Relaxed structures: InSe

Biaxial strain was applied to InSe in the (10-10) plane. Positive strain is tensile. The atoms and the rest of the lattice relaxed, so that the only stress is the imposed one.

InSe (R3m), -2.4% biaxial strain in the (10-10) plane, relaxed in HSE06+D3 (VASP):
{"group": "Cm", "cell": {"a": 7.053, "b": 3.932, "c": 8.661, "beta": 105.19}, "sites": [["In", "2a", 0.0029, 0, 0.9966], ["In", "2a", 0.1098, 0, 0.3287], ["Se", "2a", 0.2837, 0, 0.8464], ["Se", "2a", 0.4872, 0, 0.479]]}

InSe (R3m), -2.4% biaxial strain in the (10-10) plane, relaxed in rev-vdW-DF2 (VASP):
{"group": "Cm", "cell": {"a": 7.132, "b": 3.961, "c": 8.486, "beta": 105.64}, "sites": [["In", "2a", 0.0019, 0, 0.9921], ["In", "2a", 0.1114, 0, 0.3331], ["Se", "2a", 0.28, 0, 0.835], ["Se", "2a", 0.4904, 0, 0.4906]]}

InSe (R3m), -2.4% biaxial strain in the (10-10) plane, relaxed in r2SCAN+D3(BJ) (VASP):
{"group": "Cm", "cell": {"a": 7.062, "b": 3.927, "c": 8.542, "beta": 105.43}, "sites": [["In", "2a", 0.0026, 0, 0.9945], ["In", "2a", 0.1105, 0, 0.3308], ["Se", "2a", 0.2819, 0, 0.8409], ["Se", "2a", 0.4886, 0, 0.4845]]}

InSe (R3m), -1.2% biaxial strain in the (10-10) plane, relaxed in HSE06+D3 (VASP):
{"group": "Cm", "cell": {"a": 7.016, "b": 3.98, "c": 8.768, "beta": 105.18}, "sites": [["In", "2a", 0.0014, 0, 0.9982], ["In", "2a", 0.1092, 0, 0.3271], ["Se", "2a", 0.2842, 0, 0.8503], ["Se", "2a", 0.4888, 0, 0.4752]]}

InSe (R3m), -1.2% biaxial strain in the (10-10) plane, relaxed in rev-vdW-DF2 (VASP):
{"group": "Cm", "cell": {"a": 7.078, "b": 4.01, "c": 8.59, "beta": 105.62}, "sites": [["In", "2a", 0.0001, 0, 0.9936], ["In", "2a", 0.1107, 0, 0.3317], ["Se", "2a", 0.2802, 0, 0.8381], ["Se", "2a", 0.4926, 0, 0.4874]]}

InSe (R3m), -1.2% biaxial strain in the (10-10) plane, relaxed in r2SCAN+D3(BJ) (VASP):
{"group": "Cm", "cell": {"a": 7.013, "b": 3.975, "c": 8.646, "beta": 105.39}, "sites": [["In", "2a", 0.0008, 0, 0.996], ["In", "2a", 0.1099, 0, 0.3293], ["Se", "2a", 0.2822, 0, 0.8443], ["Se", "2a", 0.4906, 0, 0.4812]]}

InSe (R3m), +1.2% biaxial strain in the (10-10) plane, relaxed in HSE06+D3 (VASP):
{"group": "Cm", "cell": {"a": 6.944, "b": 4.077, "c": 8.98, "beta": 105.16}, "sites": [["In", "2a", 0.1076, 0, 0.3238], ["In", "2a", 0.4988, 0.5, 0.0016], ["Se", "2a", 0.2857, 0, 0.8582], ["Se", "2a", 0.4915, 0, 0.4673]]}

InSe (R3m), +1.2% biaxial strain in the (10-10) plane, relaxed in rev-vdW-DF2 (VASP):
{"group": "Cm", "cell": {"a": 6.986, "b": 4.107, "c": 8.802, "beta": 105.7}, "sites": [["In", "2a", 0.1096, 0, 0.3287], ["In", "2a", 0.4966, 0.5, 0.9966], ["Se", "2a", 0.2805, 0, 0.8451], ["Se", "2a", 0.4969, 0, 0.4804]]}

InSe (R3m), +1.2% biaxial strain in the (10-10) plane, relaxed in r2SCAN+D3(BJ) (VASP):
{"group": "Cm", "cell": {"a": 6.928, "b": 4.072, "c": 8.857, "beta": 105.41}, "sites": [["In", "2a", 0.1086, 0, 0.3263], ["In", "2a", 0.4976, 0.5, 0.9991], ["Se", "2a", 0.283, 0, 0.8514], ["Se", "2a", 0.4944, 0, 0.474]]}

InSe (R3m), +2.4% biaxial strain in the (10-10) plane, relaxed in HSE06+D3 (VASP):
{"group": "Cm", "cell": {"a": 6.916, "b": 4.125, "c": 9.1, "beta": 105.49}, "sites": [["In", "2a", 0.1085, 0, 0.3222], ["In", "2a", 0.4961, 0.5, 0.0032], ["Se", "2a", 0.2839, 0, 0.8623], ["Se", "2a", 0.4952, 0, 0.4632]]}

InSe (R3m), +2.4% biaxial strain in the (10-10) plane, relaxed in rev-vdW-DF2 (VASP):
{"group": "Cm", "cell": {"a": 6.945, "b": 4.156, "c": 8.916, "beta": 105.95}, "sites": [["In", "2a", 0.1101, 0, 0.3272], ["In", "2a", 0.4939, 0.5, 0.9982], ["Se", "2a", 0.0006, 0.5, 0.4767], ["Se", "2a", 0.279, 0, 0.8488]]}

InSe (R3m), +2.4% biaxial strain in the (10-10) plane, relaxed in r2SCAN+D3(BJ) (VASP):
{"group": "Cm", "cell": {"a": 6.89, "b": 4.12, "c": 8.971, "beta": 105.65}, "sites": [["In", "2a", 0.0045, 0, 0.9993], ["In", "2a", 0.3914, 0.5, 0.6753], ["Se", "2a", 0.0025, 0.5, 0.5298], ["Se", "2a", 0.218, 0.5, 0.1448]]}

InSe (R3m), +2.4% biaxial strain in the (10-10) plane, other dimensions held, relaxed in HSE06+D3 (VASP):
{"group": "Cm", "cell": {"a": 6.978, "b": 4.125, "c": 9.073, "beta": 104.85}, "sites": [["In", "2a", 0.0005, 0, 0.9969], ["In", "2a", 0.3937, 0.5, 0.6777], ["Se", "2a", 0.011, 0.5, 0.5378], ["Se", "2a", 0.2111, 0.5, 0.1368]]}

InSe (R3m), +2.4% biaxial strain in the (10-10) plane, other dimensions held, relaxed in rev-vdW-DF2 (VASP):
{"group": "Cm", "cell": {"a": 7.029, "b": 4.156, "c": 8.889, "beta": 105.28}, "sites": [["In", "2a", 0.0026, 0, 0.002], ["In", "2a", 0.3917, 0.5, 0.6727], ["Se", "2a", 0.0062, 0.5, 0.5246], ["Se", "2a", 0.2159, 0.5, 0.15]]}

InSe (R3m), +2.4% biaxial strain in the (10-10) plane, other dimensions held, relaxed in r2SCAN+D3(BJ) (VASP):
{"group": "Cm", "cell": {"a": 6.969, "b": 4.12, "c": 8.946, "beta": 105.05}, "sites": [["In", "2a", 0.0017, 0, 0.9994], ["In", "2a", 0.3926, 0.5, 0.6752], ["Se", "2a", 0.0084, 0.5, 0.5311], ["Se", "2a", 0.2137, 0.5, 0.1436]]}
